Crystal record: Ba2MnO3 (C2/c)

The starting structure is Materials Project mp-27443.

How was it computed?
Structure relaxed by PBE in a DFT program. Also run on that structure: the hybrid HSE03. Relaxed separately: the machine-learned potential PET-OMat-S.

Computing times, on virtual CPUs of a shared Intel Xeon (Granite Rapids) server
Method | k-points | One run
PBE | 5×5×2 | 55 s on 6 CPUs
HSE03 | 3×3×1 | 5.9 min on 4 CPUs
PET-OMat-S | n/a | under 1 s on 1 CPU
One run is the wall time to compute the 24-atom cell from scratch, at fixed geometry with those k-points, plus any analysis of its bands, orbitals and charges, which differs between methods.

The formation energy's elemental references include antiferromagnetic fcc Mn. Bulk Ba2MnO3 was computed with parallel spins. At its relaxed geometry under PBE, the lower of two antiparallel starts ends about 180 meV per magnetic atom lower, so the moment, gap and stability given are not the ground state's.

What does the calculation predict?
Property | Method and value
Band gap (eV) | PBE gives 0.71, HSE03 gives 2.36
Formation energy (eV/atom) | PBE gives −2.188
Spin moment per atom (μB) | PBE gives 0.83, HSE03 gives 0.83
Volume per atom (Å³) | PBE gives 18.18, PET-OMat-S gives 18.95

In PBE the valence edge is mainly Mn d and O p; the conduction edge is mainly Ba d and Mn d.

What is known of its stability?
At 0 K, PBE finds no imaginary vibration at the zone centre.

Where are the atoms?
data_Ba2MnO3
_symmetry_space_group_name_H-M 'C2/c'
_symmetry_Int_Tables_number 15
_cell_length_a 5.948
_cell_length_b 11.569
_cell_length_c 12.703
_cell_angle_alpha 90
_cell_angle_beta 93.21
_cell_angle_gamma 90
loop_
_atom_site_label
_atom_site_fract_x
_atom_site_fract_y
_atom_site_fract_z
O1 0.2798 0.0993 0.464
O2 0.3215 0.3277 0.1317
O3 0 0.1019 0.25
O4 0 0.4934 0.25
Mn1 0.2772 0.4964 0.1636
Ba1 0.2344 0.2947 0.349
Ba2 0.2646 0.1046 0.0753